Relaxed structures: InGaAlAs3

The amount of Si in InGaAlAs3 was varied, by putting it in place of one Al atom in cells of 54 and 24 atoms. In each cell the atoms and the lattice relaxed.

Si substituting for Al in InGaAlAs3 (P3m1), 11.1% Si, relaxed in r2SCAN (VASP):
{"group": "R3m", "cell": {"a": 12.355, "c": 30.286}, "sites": [["Al", "3a", 0, 0, 0.0022], ["Al", "3a", 0, 0, 0.3356], ["Al", "18c", 0.0016, 0.3344, 0.6686], ["As", "3a", 0, 0, 0.255], ["As", "3a", 0, 0, 0.5899], ["As", "3a", 0, 0, 0.9217], ["As", "9b", 0.1107, 0.5553, 0.468], ["As", "9b", 0.111, 0.5555, 0.8011], ["As", "9b", 0.1111, 0.2221, 0.4677], ["As", "9b", 0.2186, 0.1093, 0.6939], ["As", "9b", 0.2218, 0.1109, 0.0277], ["As", "9b", 0.2221, 0.111, 0.3609], ["As", "18c", 0.0001, 0.3329, 0.2548], ["Ga", "9b", 0.2208, 0.1104, 0.7764], ["Ga", "9b", 0.2218, 0.1109, 0.1093], ["Ga", "9b", 0.2222, 0.4444, 0.1091], ["In", "9b", 0.1098, 0.5549, 0.2217], ["In", "9b", 0.1108, 0.2216, 0.2213], ["In", "9b", 0.111, 0.222, 0.8883], ["Si", "3a", 0, 0, 0.6687]]}

Si substituting for Al in InGaAlAs3 (P3m1), 11.1% Si, relaxed in PBEsol (Quantum ESPRESSO):
{"group": "R3m", "cell": {"a": 12.341, "c": 30.241}, "sites": [["Al", "3a", 0, 0, 0.0022], ["Al", "3a", 0, 0, 0.3356], ["Al", "18c", 0.0016, 0.3343, 0.6686], ["As", "3a", 0, 0, 0.2548], ["As", "3a", 0, 0, 0.5897], ["As", "3a", 0, 0, 0.9215], ["As", "9b", 0.1105, 0.5552, 0.4682], ["As", "9b", 0.1109, 0.5555, 0.8012], ["As", "9b", 0.1111, 0.2221, 0.4677], ["As", "9b", 0.2182, 0.1091, 0.694], ["As", "9b", 0.2218, 0.1109, 0.0278], ["As", "9b", 0.2221, 0.111, 0.3609], ["As", "18c", 0.0002, 0.3328, 0.2546], ["Ga", "9b", 0.2206, 0.1103, 0.7766], ["Ga", "9b", 0.2217, 0.1109, 0.1095], ["Ga", "9b", 0.2222, 0.4444, 0.1092], ["In", "9b", 0.1097, 0.5548, 0.2217], ["In", "9b", 0.1107, 0.2215, 0.2212], ["In", "9b", 0.111, 0.222, 0.8883], ["Si", "3a", 0, 0, 0.6687]]}

Si substituting for Al in InGaAlAs3 (P3m1), 11.1% Si, relaxed in LDA (CP2K):
{"group": "R3m", "cell": {"a": 12.249, "c": 30.018}, "sites": [["Al", "3a", 0, 0, 0.0023], ["Al", "3a", 0, 0, 0.3356], ["Al", "18c", 0.0016, 0.3343, 0.6686], ["As", "3a", 0, 0, 0.2549], ["As", "3a", 0, 0, 0.5896], ["As", "3a", 0, 0, 0.9216], ["As", "9b", 0.1105, 0.5552, 0.4681], ["As", "9b", 0.1109, 0.5555, 0.8011], ["As", "9b", 0.1111, 0.2222, 0.4677], ["As", "9b", 0.2188, 0.1094, 0.6941], ["As", "9b", 0.2218, 0.1109, 0.0277], ["As", "9b", 0.222, 0.111, 0.3609], ["As", "18c", 0.0001, 0.3328, 0.2547], ["Ga", "9b", 0.2205, 0.1103, 0.7766], ["Ga", "9b", 0.2218, 0.1109, 0.1094], ["Ga", "9b", 0.2222, 0.4444, 0.1092], ["In", "9b", 0.1096, 0.5548, 0.2217], ["In", "9b", 0.1108, 0.2215, 0.2211], ["In", "9b", 0.111, 0.222, 0.8883], ["Si", "3a", 0, 0, 0.6687]]}

Si substituting for Al in InGaAlAs3 (P3m1), 25% Si, spin-polarized, relaxed in r2SCAN (VASP):
{"group": "P3m1", "cell": {"a": 8.259, "c": 10.044}, "sites": [["Al", "3d", 0.0019, 0.501, 0.6615], ["As", "1a", 0, 0, 0.8928], ["As", "1b", "1/3", "2/3", 0.5835], ["As", "1c", "2/3", "1/3", 0.27], ["As", "3d", 0.1658, 0.3315, 0.2619], ["As", "3d", 0.3314, 0.1657, 0.5863], ["As", "3d", 0.5011, 0.0022, 0.9033], ["Ga", "1b", "1/3", "2/3", 0.3364], ["Ga", "3d", 0.33, 0.165, 0.3392], ["In", "1c", "2/3", "1/3", 0.0074], ["In", "3d", 0.1667, 0.3334, 0.9993], ["Si", "1a", 0, 0, 0.6555]]}

Si substituting for Al in InGaAlAs3 (P3m1), 25% Si, spin-polarized, relaxed in PBEsol (Quantum ESPRESSO):
{"group": "P3m1", "cell": {"a": 8.244, "c": 10.04}, "sites": [["Al", "3d", 0.0026, 0.5013, 0.6616], ["As", "1a", 0, 0, 0.8939], ["As", "1b", "1/3", "2/3", 0.5823], ["As", "1c", "2/3", "1/3", 0.271], ["As", "3d", 0.1659, 0.3318, 0.2613], ["As", "3d", 0.3297, 0.1649, 0.586], ["As", "3d", 0.5015, 0.0029, 0.9038], ["Ga", "1b", "1/3", "2/3", 0.335], ["Ga", "3d", 0.3295, 0.1648, 0.3386], ["In", "1c", "2/3", "1/3", 0.009], ["In", "3d", 0.1669, 0.3338, 0.9994], ["Si", "1a", 0, 0, 0.6567]]}

Si substituting for Al in InGaAlAs3 (P3m1), 25% Si, spin-polarized, relaxed in LDA (CP2K):
{"group": "P3m1", "cell": {"a": 8.184, "c": 9.967}, "sites": [["Al", "3d", 0.0028, 0.5014, 0.6616], ["As", "1a", 0, 0, 0.8944], ["As", "1b", "1/3", "2/3", 0.5823], ["As", "1c", "2/3", "1/3", 0.2706], ["As", "3d", 0.1659, 0.3318, 0.2616], ["As", "3d", 0.3308, 0.1654, 0.5859], ["As", "3d", 0.5014, 0.0028, 0.9035], ["Ga", "1b", "1/3", "2/3", 0.335], ["Ga", "3d", 0.3298, 0.1649, 0.3387], ["In", "1c", "2/3", "1/3", 0.0085], ["In", "3d", 0.167, 0.3339, 0.9995], ["Si", "1a", 0, 0, 0.6569]]}
